Relaxed structures: FrMnBr3

In FrMnBr3, a fraction x of the Fr atoms was replaced by Cs. Every composition used one cell of 10 atoms with 2 of these sites, and the atoms and the lattice relaxed.

FrMnBr3 (P63/mmc), spin-polarized, not the ground state, relaxed in PBEsol (VASP):
{"group": "P6_3/mmc", "cell": {"a": 7.621, "c": 6.415}, "sites": [["Br", "6h", 0.1605, 0.3209, 0.75], ["Fr", "2c", "1/3", "2/3", 0.25], ["Mn", "2a", 0, 0, 0]]}

FrMnBr3 (P63/mmc), spin-polarized, not the ground state, relaxed in LDA+U (our DFT code):
{"group": "P6_3/mmc", "cell": {"a": 7.442, "c": 6.372}, "sites": [["Br", "6h", 0.1646, 0.3292, 0.75], ["Fr", "2c", "1/3", "2/3", 0.25], ["Mn", "2a", 0, 0, 0]]}

FrCsMn2Br6 (P-6m2), spin-polarized, not the ground state, relaxed in LDA+U (our DFT code):
{"group": "P-6m2", "cell": {"a": 7.402, "c": 6.362}, "sites": [["Br", "3j", 0.5013, 0.0027, 0], ["Br", "3k", 0.3354, 0.1677, 0.5], ["Cs", "1a", 0, 0, 0], ["Fr", "1d", "1/3", "2/3", 0.5], ["Mn", "2i", "2/3", "1/3", 0.2502]]}

FrCsMn2Br6 (P-6m2), spin-polarized, not the ground state, relaxed in r2SCAN (our DFT code):
{"group": "P-6m2", "cell": {"a": 7.734, "c": 6.533}, "sites": [["Br", "3j", 0.5071, 0.0142, 0], ["Br", "3k", 0.3469, 0.1734, 0.5], ["Cs", "1a", 0, 0, 0], ["Fr", "1d", "1/3", "2/3", 0.5], ["Mn", "2i", "2/3", "1/3", 0.2502]]}

CsMnBr3 (P63/mmc), spin-polarized, not the ground state, relaxed in PBEsol (VASP):
{"group": "P6_3/mmc", "cell": {"a": 7.543, "c": 6.399}, "sites": [["Br", "6h", 0.162, 0.324, 0.75], ["Cs", "2c", "1/3", "2/3", 0.25], ["Mn", "2a", 0, 0, 0]]}
